Crystal record: La3Ir3Ga2 (Cmcm)

The starting structure is a calculated one from the Alexandria database (agm003331196).

Method
r2SCAN: meta-GGA DFT (our DFT code), gave the structure
HSE06: hybrid DFT (our DFT code), at the r2SCAN geometry
PBEsol: plane-wave DFT (our DFT code), relaxed for itself

Computing times, on virtual CPUs of a shared AMD EPYC server
Method | k-points | One run
r2SCAN (our DFT code) | 8×8×2 | 1.9 min on 2 CPUs
r2SCAN (VASP) | 8×8×2 | not given
PBEsol (our DFT code) | 8×8×2 | 2.1 min on 2 CPUs
mBEEF (VASP) | 8×8×2 | not given
r2SCAN+D3(BJ) (our DFT code) | 8×8×2 | 59 s on 2 CPUs
HSE06 (our DFT code) | 8×8×2 | 89 s on 12 CPUs
HSE12s (our DFT code) | 8×8×2 | 2.3 min on 12 CPUs
One run is the wall time to compute the 16-atom cell from scratch, at fixed geometry with those k-points, plus any analysis of its bands, orbitals and charges, which differs between methods.

HSE06 tends to make a metal's bands too wide and its moments too large, so a GGA is often nearer to measurement. The density of states is a broadened average over interpolated bands, and can be 20% or more from the value at the Fermi level itself.

Structure
The crystal is orthorhombic (Cmcm). Its primitive cell in extended XYZ format, in Å:
16
Lattice="2.0765 -5.9934 0 2.0765 5.9934 0 0 0 14.3169" pbc="T T T"
Ga 2.076 -2.647 8.309
Ga 2.076 2.647 6.008
Ga 2.076 2.647 1.151
Ga 2.076 -2.647 13.166
La 2.076 -4.188 3.579
La 2.076 4.188 10.738
La 2.076 -0.943 1.598
La 2.076 0.943 12.719
La 2.076 0.943 8.756
La 2.076 -0.943 5.56
Ir 2.076 3.794 3.579
Ir 2.076 -3.794 10.738
Ir 2.076 -4.715 0.57
Ir 2.076 4.715 13.747
Ir 2.076 4.715 7.728
Ir 2.076 -4.715 6.589

Properties
Property | Method and value
Formation energy (eV/atom) | r2SCAN gives −0.798, PBEsol gives −0.692
Volume per atom (Å³) | r2SCAN gives 22.27, PBEsol gives 21.52
Bulk modulus (GPa) | PBEsol gives 94
Density of states within 0.4 eV of E_F (states/eV per atom) | r2SCAN gives 0.62, HSE06 gives 0.49, PBEsol gives 0.66
Shear modulus (GPa) | PBEsol gives 25
Debye temperature from elasticity (K) | PBEsol gives 183

It has no band gap in r2SCAN, and the states at the Fermi level are mainly La d and Ir d. It has none in HSE06 or HSE12s either.

Stability
At 0 K, PBEsol finds no imaginary vibration at the zone centre.